Crystal record: Zr6NbGeO16 (C2)

Zr6NbGeO16 was modelled from Zr6TiGeO16 (C2; itself made from Zr3GeO8 by substitution) by replacing Ti by Nb.

Method
We optimised the atoms and lattice with plane-wave PBE in VASP, keeping the symmetry. For comparison we relaxed it with the machine-learned potential MACE-MPA-0.

Computing times, on virtual CPUs of a shared server
Method | k-points | One run
PBE (VASP) | 8×8×4 | 4.2 min on 12 CPUs
MACE-MPA-0 | n/a | under 1 s on 1 CPU
One run is the wall time to compute the 24-atom cell from scratch, at fixed geometry with those k-points, plus any analysis of its bands, orbitals and charges, which differs between methods.

The density of states is a broadened average over interpolated bands, and can be 20% or more from the value at the Fermi level itself. The orbitals' densities at the program's own Fermi level add up to more than the PBE density of states. Two such values in three are over 10% too low, and some by half.

Structure
Monoclinic, C2 (No. 5), with a = 11.773 Å, b = 5.089 Å, c = 10.168 Å, β = 116.2°
O 4c (0.3485, 0.228, 0.2805), 4c (0.1630, 0.693, 0.2329), 4c (0.1545, 0.267, 0.4341), 4c (0.3394, 0.813, 0.0687), 4c (0.0926, 0.211, 0.1534), 4c (0.0908, 0.243, 0.6592), 4c (0.4118, 0.290, 0.0632), 4c (0.4054, 0.249, 0.5625)
Nb 2b (0, 0.994, 1/2)
Ge 2a (0, 0.002, 0)
Zr 4c (0.0027, 0.499, 0.2479), 4c (0.2438, 0.498, 0.6239), 4c (0.2523, 0.512, 0.1254)

Properties
Method | Formation energy (eV/atom) | Volume per atom (Å³) | Bulk modulus (GPa) | Density of states within 0.4 eV of E_F (states/eV per atom)
PBE | −3.068 | 11.38 | n/a | 0.20
MACE-MPA-0 | −3.216 | 11.47 | 199 | n/a

It has no band gap in PBE, and the states at the Fermi level are mainly Nb d and Zr d.

Stability
At 0 K, MACE-MPA-0 finds no imaginary vibration at the zone centre.